Relaxed structures from a DFT study of Y on C's site in C (Fd-3m)

They can include metastable forms and reference structures, such as a clean host or a free molecule. Learned potentials proposed many of the starting structures, and made any amorphous part.

A periodic cell (C279Y, charge -1), relaxed in r2SCAN:
280
Lattice="0 -7.1195 10.6792 -7.1195 -10.6792 0 10.6792 0 -7.1195" pbc="T T T"
Y 3.996 -10.232 -6.681
C 9.29 -1.389 -6.712
C 4.885 -7.553 -5.79
C 6.674 -5.779 -5.785
C 8.45 -4.009 -5.784
C 8.442 -0.44 -5.791
C 2.859 -9.089 -5.529
C 5.78 -6.672 -4.896
C 7.562 -4.894 -4.892
C 5.78 -3.115 -4.893
C 9.345 -3.116 -4.895
C 7.562 -1.335 -4.896
C 2.171 -10.196 -4.841
C 3.965 -8.4 -4.842
C 3.118 -11.117 -3.995
C 1.284 -9.345 -3.956
C 4.886 -9.346 -3.997
C 6.668 -7.565 -4.007
C 3.113 -7.513 -3.957
C 4.891 -5.776 -4
C 6.673 -4.002 -4.004
C 4.891 -2.226 -4.002
C 8.456 -2.222 -4.007
C 6.669 -0.445 -4.001
C 2.224 -12.012 -3.114
C 0.416 -10.231 -3.086
C 4.002 -10.231 -3.109
C 5.778 -8.454 -3.116
C 2.211 -8.442 -3.09
C 0.442 -6.67 -3.112
C 7.56 -6.676 -3.117
C 3.997 -6.645 -3.088
C 2.223 -4.888 -3.108
C 5.783 -4.89 -3.114
C 4.002 -3.112 -3.111
C 7.565 -3.113 -3.117
C 5.784 -1.337 -3.114
C 3.113 -12.907 -2.221
C -2.221 -11.124 -2.226
C 1.328 -11.124 -2.217
C 4.894 -11.121 -2.222
C -0.46 -9.343 -2.209
C 3.108 -9.339 -2.217
C 1.328 -7.557 -2.212
C 4.887 -7.557 -2.223
C -0.444 -5.782 -2.224
C 3.114 -5.768 -2.209
C 6.67 -5.784 -2.228
C 1.335 -4.006 -2.225
C 4.893 -4.001 -2.222
C 8.452 -4.004 -2.228
C 3.112 -2.222 -2.22
C 6.676 -2.226 -2.225
C 2.221 -13.795 -1.335
C 0.443 -12.016 -1.331
C 4.003 -12.007 -1.34
C -1.34 -10.232 -1.326
C 2.219 -10.232 -1.331
C 5.782 -10.232 -1.335
C 3.999 -8.451 -1.333
C 7.557 -8.455 -1.341
C -3.093 -8.443 -1.342
C 0.438 -8.45 -1.326
C -1.33 -6.668 -1.334
C 2.222 -6.668 -1.326
C 5.775 -6.675 -1.341
C 0.446 -4.894 -1.333
C 4.003 -4.889 -1.327
C 7.563 -4.895 -1.339
C 2.224 -3.114 -1.329
C 5.788 -3.115 -1.334
C 4.006 -1.334 -1.331
C 3.114 -14.682 -0.45
C 4.892 -12.889 -0.46
C 6.657 -7.564 -0.461
C 8.448 -5.787 -0.453
C 1.332 -12.906 -0.443
C -3.995 -11.119 -0.437
C -0.446 -11.124 -0.442
C 3.11 -11.122 -0.446
C -2.221 -9.34 -0.441
C 1.33 -9.342 -0.441
C 4.888 -9.343 -0.447
C -0.446 -7.56 -0.439
C 3.111 -7.562 -0.442
C -3.959 -7.515 -0.443
C -2.212 -5.769 -0.444
C 1.335 -5.782 -0.44
C 4.893 -5.785 -0.444
C -0.444 -4.008 -0.445
C 3.12 -4.006 -0.439
C 6.676 -4.008 -0.445
C 1.331 -2.233 -0.437
C 4.902 -2.229 -0.442
C 0.447 -13.798 0.447
C 4.005 -13.767 0.416
C -1.331 -12.016 0.447
C 2.22 -12.012 0.444
C 5.783 -12.007 0.438
C -3.108 -10.233 0.449
C 0.442 -10.232 0.447
C 3.999 -10.233 0.442
C -1.334 -8.45 0.449
C 2.222 -8.453 0.447
C 5.774 -8.457 0.438
C -4.844 -8.402 0.41
C 0.445 -6.672 0.449
C 4.002 -6.675 0.446
C 7.536 -6.681 0.416
C -3.089 -6.646 0.443
C -1.329 -4.889 0.445
C 2.227 -4.896 0.45
C 5.789 -4.903 0.446
C 9.344 -4.898 0.443
C 0.447 -3.121 0.447
C 4.032 -3.141 0.451
C 2.277 -1.386 0.483
C 1.336 -14.689 1.337
C -3.955 -12.951 1.336
C -0.443 -12.907 1.335
C 3.111 -12.898 1.329
C -2.217 -11.126 1.339
C 1.331 -11.122 1.334
C 4.887 -11.124 1.331
C -3.998 -9.348 1.332
C -0.445 -9.342 1.338
C 3.111 -9.344 1.334
C 6.66 -9.35 1.328
C -2.221 -7.558 1.337
C 1.334 -7.563 1.338
C 4.89 -7.566 1.332
C 8.405 -7.565 1.284
C -0.444 -5.783 1.338
C 3.116 -5.787 1.337
C 6.671 -5.791 1.328
C 10.238 -5.793 1.324
C 1.338 -4.013 1.341
C 4.909 -4.02 1.335
C -0.44 -2.235 1.33
C -5.534 -11.374 1.586
C 4.04 -15.523 2.172
C -1.33 -13.8 2.225
C 2.224 -13.794 2.225
C -3.092 -12.023 2.236
C 0.444 -12.012 2.224
C 4 -12.012 2.221
C -1.333 -10.233 2.227
C 2.222 -10.233 2.224
C 5.774 -10.24 2.221
C -3.116 -8.454 2.224
C 0.445 -8.453 2.227
C 4.002 -8.456 2.223
C 7.539 -8.467 2.213
C -1.334 -6.674 2.228
C 2.225 -6.676 2.227
C 5.782 -6.679 2.222
C 9.29 -6.715 2.171
C 0.446 -4.898 2.229
C 4.01 -4.903 2.227
C 7.564 -4.9 2.225
C 2.236 -3.138 2.237
C -6.639 -12.065 2.277
C -4.845 -10.268 2.277
C 1.324 -16.472 3.118
C -0.448 -14.683 3.114
C 3.117 -14.675 3.12
C -2.216 -12.908 3.119
C 1.328 -12.898 3.114
C 4.889 -12.899 3.111
C -0.445 -11.122 3.116
C 3.11 -11.123 3.112
C 6.657 -11.138 3.114
C 8.404 -9.394 3.116
C -2.221 -9.343 3.12
C 1.334 -9.344 3.114
C 4.889 -9.347 3.113
C -0.444 -7.563 3.117
C 3.114 -7.567 3.115
C 6.665 -7.57 3.11
C -2.228 -5.786 3.116
C 1.336 -5.788 3.118
C 4.895 -5.79 3.114
C -0.446 -4.012 3.12
C 3.12 -4.017 3.121
C -5.786 -12.952 3.164
C -3.958 -11.12 3.162
C -1.336 -15.575 4.002
C 2.171 -15.522 4.042
C -3.111 -13.797 4.006
C 0.416 -13.768 4.005
C 4 -13.786 4.003
C -4.886 -12.022 4.026
C -1.337 -12.009 4.009
C 2.221 -12.01 4.003
C 5.775 -12.018 4.003
C 7.534 -10.263 4.001
C -3.091 -10.235 4.031
C 0.445 -10.233 4.004
C 4.001 -10.236 4.003
C -1.334 -8.453 4.005
C 2.225 -8.456 4.004
C 5.78 -8.459 4.003
C 0.446 -6.677 4.006
C 4.006 -6.679 4.004
C 7.556 -6.676 4.002
C -1.338 -4.898 4.005
C 2.228 -4.903 4.01
C 0.447 -3.143 4.032
C -0.45 -16.463 4.893
C -2.224 -14.685 4.892
C 1.285 -14.635 4.892
C -4 -12.907 4.902
C -0.458 -12.892 4.892
C 3.109 -12.895 4.897
C -2.215 -11.121 4.906
C 1.332 -11.123 4.893
C 4.89 -11.124 4.895
C 6.665 -9.35 4.894
C -4.006 -9.342 4.896
C -0.444 -9.345 4.894
C 3.114 -9.346 4.893
C -2.229 -7.565 4.891
C 1.336 -7.567 4.893
C 4.894 -7.568 4.893
C -0.447 -5.788 4.894
C 3.118 -5.79 4.894
C 1.335 -4.02 4.908
C -3.109 -15.575 5.778
C 0.421 -15.563 5.793
C -4.892 -13.794 5.784
C -1.341 -13.79 5.784
C 2.212 -13.769 5.794
C -3.113 -12.013 5.789
C 0.439 -12.014 5.78
C 4.001 -12.009 5.787
C -1.332 -10.239 5.784
C 2.224 -10.234 5.782
C 0.445 -8.457 5.781
C 4.004 -8.458 5.783
C -1.338 -6.677 5.78
C 2.227 -6.678 5.782
C 5.788 -6.675 5.778
C 0.446 -4.903 5.789
C -2.212 -16.464 6.661
C -3.999 -14.682 6.666
C -0.454 -14.678 6.678
C -2.227 -12.904 6.675
C 1.329 -12.893 6.679
C -4.007 -11.121 6.672
C -0.444 -11.135 6.663
C 3.113 -11.12 6.678
C -2.231 -9.348 6.664
C 1.334 -9.349 6.669
C -0.449 -7.569 6.665
C 3.119 -7.566 6.669
C 1.337 -5.788 6.67
C -3.087 -17.352 7.538
C -4.885 -15.566 7.542
C 0.443 -10.262 7.539
C -1.346 -8.466 7.54
C -1.336 -15.57 7.566
C -3.114 -13.792 7.562
C -1.336 -12.019 7.561
C -3.119 -10.236 7.56
C 2.224 -8.454 7.564
C 0.445 -6.678 7.557
C -3.957 -16.466 8.408
C -5.788 -14.637 8.405
C -4.004 -12.895 8.448
C -2.23 -11.132 8.448
C -0.443 -9.393 8.405
C 1.329 -7.561 8.446
C -2.218 -14.677 8.452
C -4.842 -17.318 9.294
C -4.888 -13.772 9.333
C -3.117 -12.014 9.34
C -1.344 -10.257 9.334
C 0.408 -8.509 9.293
C -5.531 -16.211 9.983
C -0.701 -7.822 9.979

A periodic cell (C279Y, charge +1), relaxed in r2SCAN:
280
Lattice="0 -7.1195 10.6792 -7.1195 -10.6792 0 10.6792 0 -7.1195" pbc="T T T"
Y 3.596 -10.237 -6.669
C 9.295 -1.418 -6.727
C 4.9 -7.539 -5.775
C 6.678 -5.777 -5.782
C 8.452 -4.009 -5.787
C 8.435 -0.433 -5.798
C 2.872 -8.985 -5.429
C 5.79 -6.662 -4.887
C 7.566 -4.892 -4.892
C 5.785 -3.114 -4.893
C 9.345 -3.115 -4.898
C 7.565 -1.335 -4.895
C 2.176 -10.18 -4.814
C 4.012 -8.36 -4.802
C 3.123 -11.107 -3.989
C 4.899 -9.334 -3.982
C 6.677 -7.56 -4.002
C 4.897 -5.769 -3.995
C 6.678 -3.999 -4.003
C 4.896 -2.224 -4.005
C 8.46 -2.22 -4.008
C 6.67 -0.441 -4.003
C 1.277 -9.314 -3.944
C 3.106 -7.486 -3.928
C 2.225 -12.009 -3.113
C 0.42 -10.23 -3.087
C 4.007 -10.222 -3.101
C 2.21 -8.426 -3.072
C 5.787 -8.447 -3.106
C 0.437 -6.668 -3.107
C 7.565 -6.672 -3.115
C 4.007 -6.634 -3.075
C 2.225 -4.887 -3.107
C 5.789 -4.886 -3.11
C 4.008 -3.113 -3.113
C 7.568 -3.111 -3.116
C 5.787 -1.336 -3.114
C 3.116 -12.904 -2.223
C -2.22 -11.124 -2.227
C 1.33 -11.121 -2.217
C 4.894 -11.122 -2.22
C -0.46 -9.339 -2.208
C 3.109 -9.335 -2.209
C 4.893 -7.554 -2.214
C 1.323 -7.55 -2.201
C -0.451 -5.785 -2.224
C 3.115 -5.764 -2.202
C 6.675 -5.782 -2.225
C 1.336 -4.011 -2.228
C 4.898 -4 -2.22
C 8.456 -4.003 -2.227
C 3.12 -2.226 -2.225
C 6.679 -2.224 -2.225
C 2.223 -13.794 -1.335
C 0.444 -12.014 -1.331
C 4.002 -12.01 -1.336
C -1.34 -10.233 -1.327
C 2.22 -10.231 -1.327
C 5.781 -10.232 -1.334
C -3.108 -8.452 -1.334
C 7.558 -8.457 -1.343
C 0.436 -8.449 -1.321
C 4 -8.448 -1.328
C -1.337 -6.673 -1.332
C 2.222 -6.664 -1.32
C 5.781 -6.671 -1.335
C 0.444 -4.899 -1.336
C 4.007 -4.886 -1.324
C 7.566 -4.894 -1.337
C 2.233 -3.123 -1.337
C 5.79 -3.114 -1.334
C 4.013 -1.337 -1.335
C 4.891 -12.9 -0.452
C 6.66 -7.568 -0.458
C 8.452 -5.788 -0.452
C -0.446 -4.016 -0.451
C 1.344 -2.247 -0.451
C 3.116 -14.685 -0.448
C 1.335 -12.906 -0.443
C -3.99 -11.128 -0.446
C -0.446 -11.124 -0.441
C 3.11 -11.124 -0.443
C -2.225 -9.342 -0.44
C 1.33 -9.342 -0.438
C 4.886 -9.345 -0.446
C -0.45 -7.561 -0.437
C 3.111 -7.56 -0.438
C -3.978 -7.534 -0.436
C -2.221 -5.778 -0.444
C 1.333 -5.782 -0.438
C 4.895 -5.783 -0.441
C 3.122 -4.007 -0.439
C 6.679 -4.007 -0.444
C 4.903 -2.228 -0.444
C 0.447 -13.797 0.447
C 4.004 -13.785 0.433
C -1.332 -12.015 0.447
C 2.221 -12.014 0.447
C 5.778 -12.015 0.442
C -3.11 -10.234 0.448
C 0.442 -10.233 0.449
C 3.998 -10.235 0.445
C 2.221 -8.452 0.449
C 5.772 -8.458 0.438
C -4.857 -8.426 0.438
C -3.099 -6.658 0.447
C 0.443 -6.672 0.45
C 4.003 -6.674 0.447
C 7.542 -6.68 0.419
C -1.333 -4.895 0.444
C 2.227 -4.895 0.448
C 5.79 -4.899 0.447
C 9.345 -4.9 0.443
C 0.451 -3.127 0.436
C 4.024 -3.13 0.449
C -1.336 -8.451 0.45
C 2.266 -1.363 0.456
C 1.339 -14.689 1.338
C -3.972 -12.934 1.33
C -0.443 -12.906 1.336
C 3.113 -12.903 1.334
C -2.221 -11.125 1.337
C 1.332 -11.124 1.336
C 4.885 -11.128 1.332
C 6.652 -9.357 1.322
C -3.993 -9.34 1.34
C -0.446 -9.343 1.338
C 3.11 -9.344 1.335
C -2.221 -7.558 1.339
C 1.333 -7.563 1.338
C 4.888 -7.567 1.333
C 8.399 -7.596 1.274
C -0.445 -5.784 1.338
C 3.115 -5.786 1.337
C 6.672 -5.792 1.331
C 10.243 -5.802 1.319
C 1.339 -4.01 1.337
C 4.904 -4.014 1.335
C -0.436 -2.24 1.319
C -5.604 -11.253 1.46
C 9.298 -6.728 2.145
C 4.036 -15.558 2.208
C -1.333 -13.797 2.224
C 2.223 -13.794 2.228
C -6.641 -12.031 2.241
C -3.105 -12.017 2.229
C 0.443 -12.013 2.224
C 3.999 -12.015 2.225
C -1.334 -10.233 2.226
C 2.222 -10.234 2.224
C 5.771 -10.243 2.22
C -3.11 -8.451 2.228
C 0.444 -8.454 2.226
C 4 -8.456 2.223
C 7.53 -8.476 2.205
C -1.333 -6.672 2.228
C 2.224 -6.675 2.226
C 5.778 -6.678 2.221
C 0.446 -4.896 2.226
C 4.006 -4.899 2.225
C 7.565 -4.898 2.223
C 2.231 -3.124 2.226
C -4.858 -10.243 2.251
C 1.316 -16.478 3.126
C -0.449 -14.684 3.116
C 3.12 -14.669 3.13
C -5.785 -12.926 3.137
C -2.223 -12.906 3.115
C 1.329 -12.899 3.116
C 4.891 -12.901 3.116
C -3.977 -11.116 3.144
C -0.447 -11.123 3.114
C 3.111 -11.123 3.113
C 6.657 -11.139 3.11
C 8.396 -9.406 3.085
C -2.221 -9.343 3.119
C 1.334 -9.344 3.113
C 4.888 -9.348 3.111
C -0.444 -7.564 3.116
C 3.113 -7.566 3.114
C 6.659 -7.572 3.107
C -2.224 -5.783 3.116
C 1.335 -5.786 3.116
C 4.892 -5.787 3.113
C -0.443 -4.007 3.115
C 3.116 -4.01 3.116
C -1.341 -15.573 4.003
C -3.117 -13.795 4.003
C 0.417 -13.771 4.005
C 4.006 -13.781 4.015
C -4.891 -12.014 4.013
C -1.34 -12.011 4.004
C 2.221 -12.009 4.005
C 5.778 -12.017 4.006
C 7.539 -10.261 4.001
C -3.102 -10.234 4.019
C 0.444 -10.234 4.001
C 4.002 -10.236 4.003
C -1.333 -8.454 4.003
C 2.225 -8.457 4.002
C 5.778 -8.459 4.002
C 0.446 -6.676 4.003
C 4.004 -6.677 4.003
C 7.545 -6.676 4.002
C -1.335 -4.895 4.004
C 2.225 -4.899 4.006
C 0.447 -3.126 4.016
C 2.176 -15.494 4.055
C -0.458 -16.459 4.897
C -2.23 -14.684 4.893
C 1.278 -14.624 4.922
C -4.006 -12.906 4.896
C -0.461 -12.896 4.892
C 3.111 -12.889 4.903
C -2.223 -11.126 4.897
C 1.332 -11.123 4.891
C 4.893 -11.121 4.895
C -4.005 -9.343 4.896
C -0.446 -9.348 4.889
C 3.115 -9.346 4.891
C 6.669 -9.347 4.89
C -2.227 -7.565 4.891
C 1.336 -7.567 4.89
C 4.892 -7.566 4.892
C -0.445 -5.786 4.892
C 3.115 -5.788 4.892
C 1.334 -4.012 4.899
C -3.116 -15.576 5.781
C 0.411 -15.555 5.803
C -4.896 -13.796 5.784
C -1.348 -13.79 5.784
C 2.211 -13.753 5.811
C -3.119 -12.016 5.784
C 0.436 -12.014 5.778
C 4.005 -12.005 5.79
C -1.336 -10.244 5.775
C 2.227 -10.236 5.779
C 0.446 -8.46 5.775
C 4.006 -8.458 5.781
C -1.336 -6.677 5.777
C 2.227 -6.679 5.78
C 5.782 -6.674 5.782
C 0.446 -4.9 5.785
C -2.222 -16.464 6.668
C -4.006 -14.685 6.671
C -0.466 -14.673 6.685
C -2.234 -12.907 6.672
C 1.324 -12.885 6.686
C -4.012 -11.127 6.67
C -0.45 -11.142 6.655
C 3.116 -11.119 6.677
C -2.236 -9.358 6.653
C 1.337 -9.353 6.661
C -0.447 -7.574 6.659
C 3.121 -7.567 6.666
C 1.337 -5.79 6.668
C -3.1 -17.355 7.549
C 0.448 -10.272 7.527
C -1.348 -8.483 7.522
C -4.891 -15.577 7.555
C -1.344 -15.571 7.571
C -3.121 -13.797 7.564
C -1.342 -12.026 7.555
C -3.124 -10.243 7.555
C 2.232 -8.461 7.553
C 0.449 -6.687 7.55
C -3.978 -16.472 8.426
C -5.788 -14.664 8.432
C -2.238 -11.145 8.44
C -0.453 -9.421 8.377
C 1.342 -7.574 8.432
C -2.229 -14.682 8.457
C -4.011 -12.906 8.451
C -4.858 -17.345 9.321
C -4.894 -13.787 9.344
C -3.123 -12.023 9.34
C -1.349 -10.276 9.317
C 0.454 -8.548 9.253
C -0.687 -7.924 9.877
C -5.609 -16.335 10.111

A periodic cell (C279Y, atomic moments summing to 0.9 μB), relaxed in r2SCAN:
280
Lattice="0 -7.1195 10.6792 -7.1195 -10.6792 0 10.6792 0 -7.1195" pbc="T T T"
Y 3.723 -10.25 -6.664
C 9.289 -1.409 -6.727
C 4.893 -7.547 -5.777
C 6.676 -5.778 -5.782
C 8.451 -4.007 -5.787
C 8.444 -0.434 -5.797
C 2.847 -9.007 -5.451
C 5.785 -6.665 -4.89
C 7.565 -4.892 -4.893
C 5.783 -3.113 -4.894
C 9.346 -3.113 -4.899
C 7.566 -1.332 -4.898
C 2.169 -10.182 -4.822
C 3.989 -8.369 -4.811
C 3.121 -11.108 -3.994
C 4.893 -9.336 -3.99
C 6.673 -7.562 -4.004
C 4.895 -5.77 -3.995
C 6.677 -3.999 -4.005
C 4.894 -2.224 -4.004
C 8.459 -2.219 -4.01
C 6.672 -0.442 -4.002
C 1.279 -9.328 -3.945
C 3.113 -7.493 -3.934
C 2.225 -12.008 -3.115
C 0.417 -10.229 -3.085
C 4.004 -10.223 -3.105
C 2.21 -8.43 -3.078
C 5.782 -8.449 -3.11
C 0.439 -6.669 -3.108
C 7.563 -6.673 -3.116
C 4.001 -6.633 -3.077
C 2.224 -4.886 -3.106
C 5.787 -4.886 -3.113
C 4.006 -3.111 -3.112
C 7.568 -3.11 -3.117
C 5.786 -1.335 -3.115
C 3.115 -12.904 -2.224
C -2.22 -11.124 -2.227
C 1.33 -11.121 -2.217
C 4.893 -11.121 -2.223
C -0.462 -9.341 -2.206
C 3.107 -9.334 -2.213
C 1.325 -7.553 -2.204
C 4.889 -7.554 -2.218
C -0.449 -5.785 -2.223
C 3.115 -5.762 -2.201
C 6.673 -5.782 -2.226
C 1.335 -4.008 -2.228
C 4.897 -3.999 -2.221
C 8.456 -4.003 -2.228
C 3.117 -2.224 -2.224
C 6.679 -2.223 -2.226
C 2.224 -13.794 -1.335
C 0.446 -12.015 -1.331
C 4.002 -12.009 -1.338
C -1.34 -10.233 -1.325
C 2.22 -10.231 -1.328
C 5.78 -10.233 -1.335
C 7.557 -8.456 -1.344
C -3.106 -8.45 -1.336
C 0.437 -8.449 -1.322
C 3.999 -8.449 -1.329
C -1.335 -6.672 -1.333
C 2.221 -6.664 -1.321
C 5.778 -6.673 -1.338
C 0.445 -4.897 -1.335
C 4.006 -4.883 -1.322
C 7.566 -4.894 -1.339
C 2.228 -3.118 -1.334
C 5.791 -3.113 -1.334
C 4.011 -1.336 -1.334
C 4.891 -12.897 -0.454
C 6.657 -7.566 -0.461
C 8.451 -5.788 -0.453
C -0.447 -4.011 -0.451
C 3.115 -14.685 -0.448
C 1.335 -12.906 -0.442
C -3.992 -11.126 -0.446
C -0.445 -11.124 -0.441
C 3.11 -11.123 -0.444
C -2.225 -9.342 -0.44
C 1.33 -9.341 -0.438
C 4.886 -9.344 -0.446
C -0.449 -7.561 -0.437
C 3.111 -7.56 -0.438
C -3.973 -7.53 -0.435
C -2.218 -5.776 -0.444
C 1.333 -5.781 -0.437
C 4.894 -5.784 -0.441
C 3.12 -4.003 -0.437
C 6.679 -4.007 -0.444
C 1.337 -2.238 -0.449
C 4.904 -2.228 -0.444
C 0.448 -13.798 0.448
C 4.005 -13.781 0.429
C -1.33 -12.016 0.448
C 2.222 -12.014 0.447
C 5.779 -12.014 0.441
C -3.111 -10.234 0.449
C 0.443 -10.233 0.448
C 3.998 -10.235 0.444
C 2.222 -8.452 0.449
C 5.773 -8.458 0.438
C -4.856 -8.421 0.431
C -3.097 -6.654 0.445
C 4.003 -6.674 0.449
C 7.538 -6.682 0.415
C -1.332 -4.892 0.444
C 2.226 -4.894 0.45
C 5.791 -4.901 0.447
C 9.345 -4.901 0.444
C 0.449 -3.123 0.438
C -1.335 -8.452 0.45
C 0.443 -6.672 0.45
C 4.029 -3.133 0.451
C 2.271 -1.369 0.463
C 1.339 -14.69 1.338
C -3.967 -12.94 1.329
C -0.442 -12.907 1.337
C 3.112 -12.904 1.334
C -2.219 -11.126 1.338
C 1.333 -11.123 1.335
C 4.886 -11.127 1.332
C 6.655 -9.355 1.324
C -3.994 -9.341 1.339
C -0.445 -9.342 1.338
C 3.111 -9.345 1.335
C -2.221 -7.559 1.338
C 1.333 -7.563 1.338
C 4.889 -7.567 1.334
C 8.4 -7.581 1.275
C -0.445 -5.783 1.338
C 3.114 -5.785 1.338
C 6.674 -5.792 1.331
C 10.24 -5.801 1.323
C 1.338 -4.008 1.338
C 4.907 -4.017 1.335
C -0.438 -2.235 1.32
C -5.572 -11.291 1.502
C 4.037 -15.552 2.2
C -1.331 -13.799 2.225
C 2.224 -13.796 2.229
C -3.101 -12.02 2.231
C 0.445 -12.013 2.224
C 3.999 -12.015 2.224
C -1.333 -10.233 2.226
C 2.222 -10.234 2.225
C 5.772 -10.242 2.22
C -3.111 -8.452 2.227
C 0.445 -8.453 2.227
C 4 -8.456 2.224
C 7.534 -8.474 2.205
C -1.334 -6.673 2.227
C 2.224 -6.675 2.227
C 5.78 -6.679 2.222
C 9.291 -6.726 2.15
C 0.446 -4.896 2.226
C 4.008 -4.9 2.227
C 7.568 -4.901 2.226
C 2.233 -3.127 2.229
C -6.637 -12.039 2.251
C -4.851 -10.249 2.26
C 1.326 -16.478 3.125
C -0.448 -14.685 3.116
C 3.119 -14.675 3.128
C -5.787 -12.932 3.143
C -2.221 -12.907 3.116
C 1.33 -12.899 3.116
C 4.889 -12.904 3.115
C -3.971 -11.116 3.15
C -0.446 -11.123 3.114
C 3.111 -11.123 3.114
C 6.655 -11.14 3.112
C 8.398 -9.403 3.098
C -2.22 -9.342 3.118
C 1.334 -9.344 3.114
C 4.889 -9.348 3.112
C -0.444 -7.563 3.116
C 3.113 -7.566 3.114
C 6.664 -7.573 3.108
C -2.226 -5.784 3.115
C 1.335 -5.786 3.116
C 4.893 -5.788 3.114
C -0.444 -4.006 3.115
C 3.116 -4.012 3.117
C -1.339 -15.575 4.004
C -3.116 -13.795 4.004
C 0.417 -13.77 4.006
C 4.002 -13.786 4.013
C -4.889 -12.016 4.016
C -1.34 -12.01 4.005
C 2.222 -12.01 4.005
C 5.775 -12.019 4.005
C 7.535 -10.263 3.999
C -3.098 -10.234 4.023
C 0.444 -10.235 4.002
C 4.002 -10.235 4.003
C -1.334 -8.454 4.003
C 2.225 -8.456 4.002
C 5.779 -8.459 4.002
C 0.446 -6.676 4.004
C 4.004 -6.678 4.004
C 7.552 -6.676 4.002
C -1.335 -4.895 4.003
C 2.226 -4.9 4.007
C 0.447 -3.131 4.02
C 2.171 -15.503 4.052
C -0.453 -16.46 4.896
C -2.229 -14.685 4.892
C 1.28 -14.627 4.909
C -4.006 -12.906 4.898
C -0.462 -12.895 4.89
C 3.109 -12.892 4.903
C -2.221 -11.124 4.9
C 1.333 -11.123 4.892
C 4.892 -11.122 4.895
C -4.007 -9.343 4.896
C -0.445 -9.346 4.889
C 3.115 -9.345 4.891
C 6.669 -9.348 4.891
C -2.228 -7.565 4.89
C 1.335 -7.567 4.891
C 4.894 -7.567 4.892
C -0.446 -5.787 4.892
C 3.115 -5.788 4.894
C 1.334 -4.015 4.903
C -3.114 -15.576 5.781
C 0.415 -15.557 5.801
C -4.895 -13.796 5.784
C -1.346 -13.792 5.785
C 2.212 -13.759 5.806
C -3.117 -12.017 5.786
C 0.437 -12.017 5.776
C 4.003 -12.006 5.79
C -1.334 -10.242 5.778
C 2.226 -10.234 5.78
C 0.446 -8.46 5.777
C 4.005 -8.457 5.781
C -1.337 -6.678 5.778
C 2.226 -6.679 5.781
C 5.785 -6.674 5.78
C 0.444 -4.902 5.787
C -2.218 -16.465 6.665
C -4.006 -14.686 6.67
C -0.461 -14.675 6.683
C -2.233 -12.909 6.674
C 1.327 -12.888 6.684
C -4.011 -11.126 6.67
C -0.447 -11.142 6.656
C 3.114 -11.118 6.678
C -2.234 -9.354 6.656
C 1.336 -9.352 6.663
C -0.449 -7.574 6.661
C 3.119 -7.567 6.667
C 1.336 -5.79 6.67
C -3.096 -17.354 7.545
C 0.444 -10.27 7.528
C -1.347 -8.478 7.528
C -4.89 -15.575 7.554
C -1.342 -15.571 7.569
C -3.12 -13.798 7.565
C -1.341 -12.025 7.557
C -3.123 -10.242 7.556
C 2.228 -8.459 7.557
C 0.447 -6.686 7.554
C -3.972 -16.474 8.421
C -5.79 -14.659 8.426
C -2.235 -11.141 8.443
C -0.445 -9.414 8.384
C 1.336 -7.573 8.438
C -2.226 -14.682 8.457
C -4.011 -12.904 8.451
C -4.854 -17.339 9.313
C -4.893 -13.786 9.342
C -3.122 -12.021 9.34
C -1.348 -10.269 9.321
C 0.432 -8.538 9.26
C -0.712 -7.9 9.897
C -5.585 -16.303 10.074
